Relaxed structures: Li2PbGeCl6

One point defect at a time was put into Li2PbGeCl6: Ge-on-Li antisite (site 2 of 2); Ge-on-Cl antisite (site 2 of 2). The perfect cell has 40 atoms. Its lattice was held, and the atoms relaxed.

Li2PbGeCl6 (R3), relaxed in HSE06:
{"group": "R3", "cell": {"a": 6.918, "c": 18.588}, "sites": [["Cl", "9b", 0.0744, 0.347, 0.5773], ["Cl", "9b", 0.0954, 0.7431, 0.0745], ["Ge", "3a", 0, 0, 0.3321], ["Li", "3a", 0, 0, 0.5265], ["Li", "3a", 0, 0, 0.9984], ["Pb", "3a", 0, 0, 0.8132]]}

Li2PbGeCl6 (R3), relaxed in r2SCAN+rVV10:
{"group": "R3", "cell": {"a": 6.799, "c": 17.705}, "sites": [["Cl", "9b", 0.0103, 0.3997, 0.7533], ["Cl", "9b", 0.016, 0.5895, 0.2558], ["Ge", "3a", 0, 0, 0.6742], ["Li", "3a", 0, 0, 0.4801], ["Li", "3a", 0, 0, 0.9998], ["Pb", "3a", 0, 0, 0.1931]]}

A neutral Ge-on-Li antisite (site 2 of 2) in Li2PbGeCl6 (R3), 40-atom cell, spin-polarized, relaxed in HSE06:
{"group": "R3", "cell": {"a": 13.836, "c": 18.588}, "sites": [["Cl", "9b", 0.0036, 0.7876, 0.2492], ["Cl", "9b", 0.0126, 0.3722, 0.9], ["Cl", "9b", 0.0127, 0.1516, 0.3897], ["Cl", "9b", 0.0145, 0.2193, 0.7397], ["Cl", "9b", 0.0548, 0.8895, 0.9189], ["Cl", "9b", 0.0568, 0.6722, 0.4115], ["Cl", "9b", 0.1551, 0.1406, 0.5875], ["Cl", "9b", 0.1753, 0.0692, 0.0873], ["Ge", "3a", 0, 0, 0.3173], ["Ge", "3a", 0, 0, 0.522], ["Ge", "9b", 0.004, 0.5135, 0.3359], ["Li", "3a", 0, 0, 0.0077], ["Li", "9b", 0.0061, 0.4915, 0.9947], ["Li", "9b", 0.1554, 0.3385, 0.8634], ["Pb", "3a", 0, 0, 0.8218], ["Pb", "9b", 0.0276, 0.5266, 0.8001]]}

A neutral Ge-on-Li antisite (site 2 of 2) in Li2PbGeCl6 (R3), 40-atom cell, spin-polarized, relaxed in PBEsol:
{"group": "R3", "cell": {"a": 13.477, "c": 17.8}, "sites": [["Cl", "9b", 0.0017, 0.8008, 0.2539], ["Cl", "9b", 0.0065, 0.3604, 0.9069], ["Cl", "9b", 0.0088, 0.1516, 0.3965], ["Cl", "9b", 0.0093, 0.21, 0.7439], ["Cl", "9b", 0.0358, 0.8707, 0.9211], ["Cl", "9b", 0.0511, 0.67, 0.4133], ["Cl", "9b", 0.1665, 0.1554, 0.5793], ["Cl", "9b", 0.1734, 0.0598, 0.0894], ["Ge", "3a", 0, 0, 0.3092], ["Ge", "3a", 0, 0, 0.5088], ["Ge", "9b", 0.0038, 0.5075, 0.3274], ["Li", "3a", 0, 0, 0.0076], ["Li", "9b", 0.0003, 0.4889, 0.5239], ["Li", "9b", 0.0013, 0.4934, 0.999], ["Pb", "3a", 0, 0, 0.8152], ["Pb", "9b", 0.0255, 0.5235, 0.7993]]}

A neutral Ge-on-Li antisite (site 2 of 2) in Li2PbGeCl6 (R3), 40-atom cell, spin-polarized, relaxed in r2SCAN:
{"group": "R3", "cell": {"a": 13.758, "c": 18.174}, "sites": [["Cl", "9b", 0.0035, 0.7862, 0.2509], ["Cl", "9b", 0.0085, 0.3692, 0.8995], ["Cl", "9b", 0.0116, 0.1517, 0.3894], ["Cl", "9b", 0.0135, 0.2191, 0.7403], ["Cl", "9b", 0.0564, 0.8904, 0.9207], ["Cl", "9b", 0.0592, 0.6723, 0.4144], ["Cl", "9b", 0.1551, 0.1424, 0.5876], ["Cl", "9b", 0.174, 0.0683, 0.0893], ["Ge", "3a", 0, 0, 0.3145], ["Ge", "3a", 0, 0, 0.5198], ["Ge", "9b", 0.0036, 0.5132, 0.3344], ["Li", "3a", 0, 0, 0.0082], ["Li", "9b", 0.0035, 0.4913, 0.9952], ["Li", "9b", 0.1547, 0.3383, 0.8612], ["Pb", "3a", 0, 0, 0.8196], ["Pb", "9b", 0.0271, 0.5272, 0.7972]]}

A neutral Ge-on-Li antisite (site 2 of 2) in Li2PbGeCl6 (R3), 40-atom cell, spin-polarized, relaxed in r2SCAN+rVV10:
{"group": "R3", "cell": {"a": 13.599, "c": 17.705}, "sites": [["Cl", "9b", 0.0026, 0.365, 0.8997], ["Cl", "9b", 0.0029, 0.7867, 0.253], ["Cl", "9b", 0.0103, 0.1521, 0.3891], ["Cl", "9b", 0.0119, 0.2168, 0.7412], ["Cl", "9b", 0.0563, 0.8892, 0.9237], ["Cl", "9b", 0.0611, 0.6727, 0.4169], ["Cl", "9b", 0.1557, 0.1464, 0.5858], ["Cl", "9b", 0.1728, 0.0661, 0.092], ["Ge", "3a", 0, 0, 0.309], ["Ge", "3a", 0, 0, 0.515], ["Ge", "9b", 0.0037, 0.5124, 0.3316], ["Li", "3a", 0, 0, 0.0103], ["Li", "9b", 0.0012, 0.4914, 0.9961], ["Li", "9b", 0.1531, 0.3377, 0.8608], ["Pb", "3a", 0, 0, 0.8176], ["Pb", "9b", 0.0268, 0.5281, 0.7936]]}

A neutral Ge-on-Cl antisite (site 2 of 2) in Li2PbGeCl6 (R3), 40-atom cell, spin-polarized, relaxed in HSE06:
40
Lattice="-6.9179 -3.994 6.1959 6.9179 -3.994 6.1959 0 7.9881 6.1959" pbc="T T T"
Li 3.603 -2.057 3.594
Li -3.331 -1.998 3.725
Li -0.116 3.879 3.905
Cl -1.117 -2.308 4.462
Cl 3.023 0.04 4.582
Cl -1.455 2.684 5.482
Ge 0.064 -0.403 5.597
Li 6.838 -3.955 6.31
Li 3.474 2.084 6.319
Ge 1.385 -2.131 6.94
Cl -2.183 -4.342 7.39
Cl -1.455 -0.29 7.51
Cl 4.586 -4.53 7.556
Cl 1.5 1.504 7.63
Cl 1.493 6.47 7.719
Cl 5.127 0.747 7.761
Pb -0.216 3.58 7.819
Cl -6.575 -1.836 7.863
Cl -3.254 4.28 7.908
Pb 3.608 -1.991 8.761
Pb -3.461 -1.934 9.038
Li -0.083 0.096 9.625
Cl -0.961 2.236 10.116
Cl 2.768 -3.882 10.62
Cl 2.051 -0.468 10.58
Cl -1.192 -6.416 10.78
Cl -1.482 -1.48 10.834
Cl -4.848 -0.446 10.943
Cl 6.316 2.079 10.934
Cl -4.88 4.46 10.996
Cl 2.172 4.604 11.263
Li -0.341 3.721 11.873
Li 3.138 -1.988 12.099
Ge 3.235 1.946 12.391
Ge -3.599 2.068 12.447
Ge 0 -3.956 12.549
Cl 1.149 2.316 13.479
Cl 1.564 -2.645 13.826
Cl -2.856 0.321 14.002
Pb 0.146 -0.058 15.277

A neutral Ge-on-Cl antisite (site 2 of 2) in Li2PbGeCl6 (R3), 40-atom cell, spin-polarized, relaxed in PBEsol:
40
Lattice="-6.7383 -3.8903 5.9335 6.7383 -3.8903 5.9335 0 7.7807 5.9335" pbc="T T T"
Li 3.505 -1.913 3.24
Li -3.244 -1.95 3.492
Li -0.029 3.939 3.48
Cl -1.012 -2.25 4.152
Cl 2.754 0.065 4.377
Cl -1.297 2.707 5.133
Ge 0.137 -0.213 5.332
Li 3.407 1.983 6.035
Li 6.648 -3.879 6.059
Ge 1.368 -1.985 6.716
Cl -1.649 -0.025 7.143
Cl -2.148 -4.195 7.197
Cl 4.486 -4.445 7.321
Cl 1.374 1.352 7.342
Cl 4.876 0.547 7.399
Cl 1.44 6.112 7.383
Cl -6.353 -1.895 7.525
Cl -3.182 4.042 7.543
Pb -0.286 3.59 7.591
Pb 3.591 -1.956 8.522
Pb -3.41 -1.853 8.467
Li -0.052 0.093 9.192
Cl -1.028 2.114 9.897
Cl -1.123 -6.084 10.323
Cl -1.313 -1.699 10.267
Cl 2.023 -0.416 10.333
Cl 2.583 -3.861 10.382
Cl 5.949 2.093 10.445
Cl -4.639 -0.304 10.541
Cl -4.694 4.211 10.589
Cl 2.16 4.479 10.808
Li -0.317 3.704 11.489
Ge 3.134 1.916 11.744
Ge -3.484 1.994 11.707
Ge 0.006 -3.917 11.824
Li 3.262 -1.999 11.883
Cl 1.14 2.344 13.051
Cl -2.625 0.189 13.349
Cl 1.418 -2.587 13.411
Pb 0.1 -0.046 14.467

A neutral Ge-on-Cl antisite (site 2 of 2) in Li2PbGeCl6 (R3), 40-atom cell, spin-polarized, relaxed in r2SCAN:
40
Lattice="-6.879 -3.9716 6.0581 6.879 -3.9716 6.0581 0 7.9432 6.0581" pbc="T T T"
Li 3.555 -1.994 3.463
Li -3.36 -1.938 3.516
Li -0.066 3.902 3.699
Cl -1.166 -2.334 4.29
Cl 3.076 0.067 4.579
Cl -1.384 2.668 5.265
Ge -0.003 -0.433 5.36
Li 6.78 -3.917 6.222
Li 3.461 2.06 6.22
Ge 1.303 -2.105 6.779
Cl -1.572 -0.203 7.211
Cl -2.131 -4.315 7.269
Cl 4.511 -4.531 7.424
Cl 1.485 1.453 7.567
Pb -0.175 3.603 7.593
Cl 1.533 6.477 7.649
Cl -6.574 -1.867 7.726
Cl 5.131 0.784 7.671
Cl -3.225 4.167 7.657
Pb 3.56 -1.962 8.569
Pb -3.436 -1.92 8.816
Li -0.02 0.169 9.335
Cl -1.048 2.228 9.865
Cl 2.728 -3.85 10.436
Cl -1.399 -1.458 10.535
Cl 2.04 -0.466 10.471
Cl -1.21 -6.381 10.55
Cl -4.814 -0.444 10.78
Cl 6.324 2.054 10.796
Cl -4.841 4.466 10.75
Cl 2.104 4.581 10.968
Li -0.325 3.679 11.595
Li 3.24 -1.997 11.972
Ge 3.212 1.88 12.031
Ge -3.582 2.09 12.146
Ge 0.02 -3.937 12.279
Cl 1.14 2.245 13.166
Cl 1.592 -2.716 13.647
Cl -2.817 0.29 13.666
Pb 0.111 -0.095 14.909

A neutral Ge-on-Cl antisite (site 2 of 2) in Li2PbGeCl6 (R3), 40-atom cell, spin-polarized, relaxed in r2SCAN+rVV10:
40
Lattice="-6.7995 -3.9257 5.9017 6.7995 -3.9257 5.9017 0 7.8513 5.9017" pbc="T T T"
Li -3.354 -1.92 3.348
Li 3.521 -1.945 3.323
Li -0.016 3.911 3.52
Cl -1.175 -2.316 4.141
Cl 3.012 0.077 4.487
Ge -0.016 -0.39 5.135
Cl -1.329 2.665 5.065
Li -3.444 1.801 5.888
Li 6.666 -3.873 6.087
Li 3.438 2.04 6.094
Ge 1.258 -2.042 6.603
Cl -1.648 -0.099 6.96
Cl -2.104 -4.228 7.117
Cl 4.449 -4.448 7.23
Pb -0.13 3.605 7.4
Cl -6.498 -1.874 7.542
Cl 5.062 0.763 7.491
Cl 1.48 1.395 7.451
Cl -3.152 4.095 7.46
Cl 1.506 6.4 7.478
Pb 3.534 -1.934 8.359
Pb -3.427 -1.889 8.524
Li 0.007 0.182 9.132
Cl -1.095 2.183 9.661
Cl 2.632 -3.843 10.196
Cl -1.336 -1.503 10.222
Cl -1.163 -6.244 10.27
Cl 2.004 -0.479 10.356
Cl 6.211 2.036 10.545
Cl -4.76 4.376 10.507
Cl -4.754 -0.403 10.578
Cl 2.053 4.523 10.645
Li -0.308 3.641 11.325
Ge 3.165 1.79 11.631
Ge -3.563 2.126 11.739
Ge 0.036 -3.901 11.9
Cl 1.13 2.213 12.851
Cl -2.737 0.265 13.317
Cl 1.586 -2.714 13.38
Pb 0.057 -0.116 14.435
